Relaxed structures: ZrWTe8

Films of ZrWTe8 with (100) faces were cut to different thicknesses. Each has the bulk's composition, and bare surfaces. The in-plane lattice was held at the bulk's, and all atoms relaxed.

ZrWTe8 (P422), relaxed in PBE (VASP):
{"group": "P422", "cell": {"a": 6.607, "c": 7.029}, "sites": [["Te", "8p", 0.1411, 0.3236, 0.264], ["W", "1b", 0, 0, 0.5], ["Zr", "1a", 0, 0, 0]]}

The (100) surface of ZrWTe8 (P422), 6.6 Å film, relaxed in PBE (VASP):
10
Lattice="6.6071 0 0 0 7.0292 0 0 0 17.2757" pbc="T T F"
Te 0.613 1.832 6.445
Te 5.995 5.197 6.445
Te 4.567 1.872 7.49
Te 2.04 5.157 7.49
Zr 0 0 8.638
W 0 3.515 8.638
Te 2.04 1.872 9.785
Te 4.567 5.157 9.785
Te 5.995 1.832 10.831
Te 0.613 5.197 10.831

The (100) surface of ZrWTe8 (P422), 13.2 Å film, relaxed in PBE (VASP):
20
Lattice="6.6071 0 0 0 7.0292 0 0 0 23.8834" pbc="T T F"
Te 0.669 1.839 6.583
Te 5.938 5.19 6.583
Te 4.523 1.86 7.662
Te 2.084 5.169 7.662
Zr 0 0 8.771
W 0 3.515 8.764
Te 2.18 1.861 9.64
Te 4.427 5.169 9.64
Te 5.604 1.858 10.886
Te 1.003 5.171 10.886
Te 1.003 1.858 12.997
Te 5.604 5.171 12.997
Te 4.427 1.861 14.244
Te 2.18 5.169 14.244
Zr 0 0 15.112
W 0 3.515 15.119
Te 2.084 1.86 16.221
Te 4.523 5.169 16.221
Te 5.938 1.839 17.3
Te 0.669 5.19 17.3

The (100) surface of ZrWTe8 (P422), 19.8 Å film, relaxed in PBE (VASP):
30
Lattice="6.6071 0 0 0 7.0292 0 0 0 30.4911" pbc="T T F"
Te 0.635 1.838 6.535
Te 5.972 5.191 6.535
Te 4.503 1.862 7.666
Te 2.104 5.167 7.666
Zr 0 0 8.747
W 0 3.515 8.738
Te 2.163 1.859 9.655
Te 4.444 5.17 9.655
Te 5.585 1.868 10.846
Te 1.023 5.161 10.846
Te 0.912 1.85 13.082
Te 5.696 5.179 13.082
Te 4.475 1.854 14.319
Te 2.132 5.175 14.319
Zr 0 0 15.246
W 0 3.515 15.246
Te 2.132 1.854 16.172
Te 4.475 5.175 16.172
Te 5.696 1.85 17.409
Te 0.912 5.179 17.409
Te 1.023 1.868 19.645
Te 5.585 5.161 19.645
Te 4.444 1.859 20.836
Te 2.163 5.17 20.836
Zr 0 0 21.744
W 0 3.515 21.753
Te 2.104 1.862 22.825
Te 4.503 5.167 22.825
Te 5.972 1.838 23.957
Te 0.635 5.191 23.957
